Trigonal MoSnSi from first principles

The starting structure is that of CrSi2 (P6_222), with Cr replaced by Mo and half of the Si replaced by Sn in one ordered arrangement.

The geometry is from PBEsol (our DFT code, 420 eV cutoff) under symmetry constraints. Single-point runs followed with the hybrid HSE06@PBE (GPAW). Values from the machine-learned potential MACE-MPA-0 and r2SCAN+D3(BJ) (our DFT code) follow a separate relaxation.

Computing times, on virtual CPUs of a shared Intel Xeon (Granite Rapids) server
Method | k-points | One run
PBEsol (our DFT code) | 6×6×4 | 40 s on 1 CPU
r2SCAN+D3(BJ) (our DFT code) | 6×6×4 | 44 s on 1 CPU
HSE06@PBE (GPAW) | 4×4×2 | not given
MACE-MPA-0 | n/a | under 1 s on 1 CPU
One run is the wall time to compute the 9-atom cell from scratch, at fixed geometry with those k-points, plus any analysis of its bands, orbitals and charges, which differs between methods.

Trigonal, P3212 (No. 153), with a = 4.905 Å, c = 7.004 Å
Si 3a (0.3494, 0.1747, 0)
Mo 3a (0.9916, 0.4958, 0)
Sn 3a (0.6739, 0.8369, 0)

At 0 K, PBEsol finds no imaginary vibration at the zone centre.

Band gap (eV): PBEsol gives 0.16, HSE06@PBE gives 0.56, r2SCAN+D3(BJ) gives 0.28
Formation energy (eV/atom): PBEsol gives −0.079, MACE-MPA-0 gives 0.073, r2SCAN+D3(BJ) gives 0.007
Volume per atom (Å³): PBEsol gives 16.22, MACE-MPA-0 gives 16.25, r2SCAN+D3(BJ) gives 16.17
Bulk modulus (GPa): PBEsol gives 170, MACE-MPA-0 gives 182, r2SCAN+D3(BJ) gives 174
Shear modulus (GPa): PBEsol gives 98, MACE-MPA-0 gives 62, r2SCAN+D3(BJ) gives 105
Highest TO phonon at Γ (cm⁻¹): PBEsol gives 334, MACE-MPA-0 gives 248, r2SCAN+D3(BJ) gives 342